Relaxed structures: B3N2P

In B3N2P, every P atom was replaced by As or Sb. Each began in the structure of B3N2P, and the atoms and the lattice relaxed within its symmetry.

B3N2As (P3m1), relaxed in PBEsol (VASP):
{"group": "P3m1", "cell": {"a": 2.808, "c": 7.181}, "sites": [["As", "1a", 0, 0, 0.754], ["B", "1a", 0, 0, 0.0459], ["B", "1b", "1/3", "2/3", 0.6114], ["B", "1c", "2/3", "1/3", 0.329], ["N", "1b", "1/3", "2/3", 0.3979], ["N", "1c", "2/3", "1/3", 0.1118]]}

B3N2Sb (P3m1), unstable to distortion according to a learned potential, relaxed in PBEsol (VASP):
{"group": "P3m1", "cell": {"a": 2.698, "c": 9.437}, "sites": [["B", "1a", 0, 0, 0.0894], ["B", "1b", "1/3", "2/3", 0.52], ["B", "1c", "2/3", "1/3", 0.3058], ["N", "1b", "1/3", "2/3", 0.3598], ["N", "1c", "2/3", "1/3", 0.1401], ["Sb", "1a", 0, 0, 0.835]]}

B3N2As (P3m1), held on the lattice of B3N2P, relaxed in PBEsol (VASP):
{"group": "P3m1", "cell": {"a": 2.763, "c": 6.936}, "sites": [["As", "1a", 0, 0, 0.7562], ["B", "1a", 0, 0, 0.046], ["B", "1b", "1/3", "2/3", 0.612], ["B", "1c", "2/3", "1/3", 0.3296], ["N", "1b", "1/3", "2/3", 0.3963], ["N", "1c", "2/3", "1/3", 0.1099]]}
